Computed properties of Hf3Sn2S3Se7 (P3m1)

The starting structure is that of HfSe2 (P-3m1), with 2/5 of the Hf replaced by Sn and 3/10 of the Se replaced by S in one ordered arrangement.

Method
We optimised the atoms and lattice with plane-wave r2SCAN+rVV10 in VASP, keeping the symmetry. We then ran the hybrid HSE06 (VASP) on the result. For comparison we relaxed it with rev-vdW-DF2 (VASP).

Computing times, on virtual CPUs of a shared Intel Xeon server
Method | k-points | One run
r2SCAN+rVV10 (VASP) | 8×8×1 | not given
rev-vdW-DF2 (VASP) | 8×8×1 | not given
TASK (GPAW) | 8×8×1 | 8.1 min on 2 CPUs
MS0 (VASP) | 8×8×1 | not given
M06-HF (VASP) | 4×4×1 | not given
HSE06 (VASP) | 4×4×1 | not given
One run is the wall time to compute the 15-atom cell from scratch, at fixed geometry with those k-points, plus any analysis of its bands, orbitals and charges, which differs between methods.

The formation energy's elemental references include the S8 molecule.

Properties
Property | r2SCAN+rVV10 | HSE06 | rev-vdW-DF2
Band gap (eV) | 0.86 | 1.26 | 0.38
Formation energy (eV/atom) | −1.199 | n/a | −1.046
Volume per atom (Å³) | 24.85 | n/a | 24.68
Harmonic-mean electron mass (m_e) | 0.446 | n/a | 0.420
Harmonic-mean hole mass (m_e) | 0.59 | n/a | 0.53

In r2SCAN+rVV10 the gap is indirect; the valence edge is mainly Se p; the conduction edge is mainly Se p and Sn s. M06-HF typically makes a semiconductor's gap 4.5 eV too wide. The hybrid M06-HF in the program VASP disagrees on the band gap, giving 5.25 eV.

Structure
The crystal is trigonal (P3m1). Its primitive cell in POSCAR format:
Hf3Sn2S3Se7
1.0
3.7415 0 0
-1.8708 3.2403 0
0 0 30.7486
S Se Sn Hf
3 7 2 3
Direct
0.6667 0.3333 0.1559
0.3333 0.6667 0.4481
0.3333 0.6667 0.6434
0.3333 0.6667 0.0551
0.6667 0.3333 0.3525
0.3333 0.6667 0.2514
0.6667 0.3333 0.5478
0.6667 0.3333 0.7442
0.6667 0.3333 0.9507
0.3333 0.6667 0.8486
0 0 0.0029
0 0 0.7963
0 0 0.2
0 0 0.4039
0 0 0.5992